BaMgAg2Al (I-4m2)

The starting structure is a calculated one from the Alexandria database (agm005021421).

Structure relaxed by r2SCAN in our DFT code. Relaxed separately: the hybrid HSE06 (our DFT code).

Computing times, on virtual CPUs of a shared AMD EPYC server
Method | k-points | One run
r2SCAN (our DFT code) | 9×9×9 | 1.7 min on 1 CPU
SCAN (GPAW) | 9×9×9 | not given
HISS (our DFT code) | 7×7×7 | 94 s on 4 CPUs
HSE06 (our DFT code) | 7×7×7 | 1.7 min on 4 CPUs
One run is the wall time to compute the 5-atom cell from scratch, at fixed geometry with those k-points, plus any analysis of its bands, orbitals and charges, which differs between methods.

The plasma energy is the unscreened one, from the bands' slopes on the Fermi surface, which was sampled on a fine grid of its own, and not on the k-mesh. It is not the plasmon's energy, which is shifted by transitions between bands. Among metals that have been measured, Drude fits to optical data mostly come within 10% of such values for simple and noble metals. They are up to about 40% lower for transition metals and their compounds, and lower still for strongly correlated ones. The mean over directions is a root mean square, and can be far from the value in any one direction: here the values in the basal plane and along c differ by a factor of up to 1.6. The resistivity is only the part that phonons cause in a perfect, ordered crystal, by the Boltzmann equation with harmonic phonons and no thermal expansion. In tests, half of 74 compounds measured 1.1 to 2 times r2SCAN's value, or 1.2 to 2.1 times PBEsol's, in part from their defects. A quarter measured more, carbides often several times as much, and a few about a third less than was computed. The mean over directions is the inverse of the mean conductivity, and is near a polycrystal's value. HSE06 tends to make a metal's bands too wide and its moments too large, so a GGA is often nearer to measurement.

The crystal is tetragonal, I-4m2 (No. 119), with a = 4.532 Å, c = 12.198 Å. Its sites are Mg 2d (1/2, 0, 1/4); Al 2c (0, 1/2, 1/4); Ag 4e (0, 0, 0.3772); Ba 2a (0, 0, 0).

Formation energy (eV/atom): r2SCAN gives −0.212, HSE06 gives −0.197
Volume per atom (Å³): r2SCAN gives 25.05, HSE06 gives 25.58
Resistivity from phonons at 300 K (mean over directions), in μΩ cm: r2SCAN gives 23.5
Drude plasma energy (mean over directions), in eV: r2SCAN gives 4.74

It has no band gap in r2SCAN. It has none in HISS or HSE06 either.

At 0 K, r2SCAN finds no imaginary vibration in a supercell of 135 atoms.